Relaxed structures: Au2Cu2In3Sn

In Au2Cu2In3Sn, every Au atom was replaced by Ni or Ag. Each began in the structure of Au2Cu2In3Sn, and the atoms and the lattice relaxed within its symmetry.

Ni2Cu2In3Sn (Pmm2), held on the lattice of Au2Cu2In3Sn, relaxed in PBE:
{"group": "Pmm2", "cell": {"a": 3.717, "b": 4.214, "c": 10.369}, "sites": [["Cu", "1a", 0, 0, 0.4246], ["Cu", "1b", 0, 0.5, 0.5656], ["In", "1a", 0, 0, 0.1302], ["In", "1b", 0, 0.5, 0.8699], ["In", "1c", 0.5, 0, 0.6599], ["Ni", "1c", 0.5, 0, 0.931], ["Ni", "1d", 0.5, 0.5, 0.0764], ["Sn", "1d", 0.5, 0.5, 0.3424]]}
